Computed properties of AgCN (P6mm)

This crystal was built from AuCN (P6mm) by replacing Au by Ag.

Method
We optimised the atoms and lattice with plane-wave HSE06+D3 in VASP, keeping the symmetry. We then ran RPA@r2SCAN (VASP) on the result. For comparison we relaxed it with r2SCAN+D3(BJ) (our DFT code).

Computing times, on virtual CPUs of a shared AMD EPYC server
Method | k-points | One run
HSE06+D3 (VASP) | 5×5×3 | not given
r2SCAN+D3(BJ) (our DFT code) | 10×10×6 | 16 s on 1 CPU
r2SCAN (our DFT code) | 10×10×6 | 10 s on 1 CPU
mTASK (VASP) | 10×10×6 | not given
sX-LDA (VASP) | 5×5×3 | not given
RPA@r2SCAN (VASP) | n/a | not given
HSE06+BSE (VASP) | 14×14×8 | not given
One run is the wall time to compute the 3-atom cell from scratch, at fixed geometry with those k-points, plus any analysis of its bands, orbitals and charges, which differs between methods. Semilocal runs correct the energies, forces and stresses of HSE06+D3 (VASP) and sX-LDA (VASP) for a coarse k-mesh, and a single run's time leaves them out. The time of a method with +BSE in its name includes its semilocal bands and screening, but not the run whose gap it borrows. The RPA's time for a cell covers about twenty starts of its program, on the primitive cell and several k-meshes, which count as one run.

A machine-learned potential finds that this structure, once disturbed, distorts and gains at least 10 meV per atom. The formation energy's elemental references include diamond-cubic C. The RPA's numerical error is about 5 meV per atom in a crystal with a clear gap and 15 in one without, or at times three times that, so it doesn't resolve smaller differences. HSE06+D3 (VASP): In tests on layered crystals, this functional mostly had a layer's own lattice within 1%, but put the layers 2 to 3% too far apart. The HSE06+D3 k-mesh is coarse, which can put its gap about 0.05 eV off.

Structure
The crystal is hexagonal, P6mm (No. 183), with a = 3.658 Å, c = 5.197 Å. Its sites are C 1a (0, 0, 0.385); N 1a (0, 0, 0.607); Ag 1a (0, 0, 0.997).

Properties
Band gap (eV): HSE06+D3 gives 3.36, r2SCAN+D3(BJ) gives 1.68
Formation energy (eV/atom): r2SCAN+D3(BJ) gives 0.459, RPA@r2SCAN gives 0.493
Volume per atom (Å³): HSE06+D3 gives 20.07, r2SCAN+D3(BJ) gives 16.82
Harmonic-mean electron mass (m_e): r2SCAN+D3(BJ) gives 0.355

In HSE06+D3 the gap is indirect. mTASK in the program VASP disagrees on the harmonic-mean electron mass, giving 0.477 m_e. The machine-learned potential PET-OMAD-S+D3(BJ) disagrees on the volume per atom, giving 15.36 Å³. Excitons were added by the Bethe-Salpeter equation (HSE06+BSE, in VASP), on r2SCAN bands moved rigidly to the gap of HSE06+D3. In tests, such excitons' binding energies lay 10 to 90% above those of published calculations. The ions are held still. In a polar crystal their screening weakens the real binding, at times severalfold if it is well under 1 eV. The equation's k-mesh and limited bands can put its refractive index 5% off, or 10% near the absorption edge. HSE06's gap is often 1 to 3 eV too narrow in a wide-gap crystal, and about 1 eV in a thin film, which puts the excitons too low by as much, and an index up to 15% too high. In HSE06+BSE, the lowest direct exciton's binding energy is 0.72 eV, the lowest bright exciton's energy is 3.45 eV and the mean refractive index at 589 nm is 2.13. The binding energy counts from the smallest direct gap, and that exciton is bright. The cohesive energies that follow leave out zero-point motion and spin-orbit coupling. Auxiliary-field quantum Monte Carlo (AFQMC, in our DFT code with VASP) gives a cohesive energy of 4.62 ± 0.05 eV/atom at the HSE06+D3 geometry, while PBEsol gives 5.04, r2SCAN gives 4.61, Hartree-Fock gives 2.65 and the RPA on Hartree-Fock's orbitals gives 4.15.

Experiment
A sample of this composition has been made, with a cell that fits R3m (quoted by Gupta et al., 2015).

Stability
At 0 K, HSE06+D3 finds no imaginary vibration at the zone centre, though rVV10 in our DFT code finds almost no stiffness against one strain. In r2SCAN+D3(BJ) it is unstable against its elements.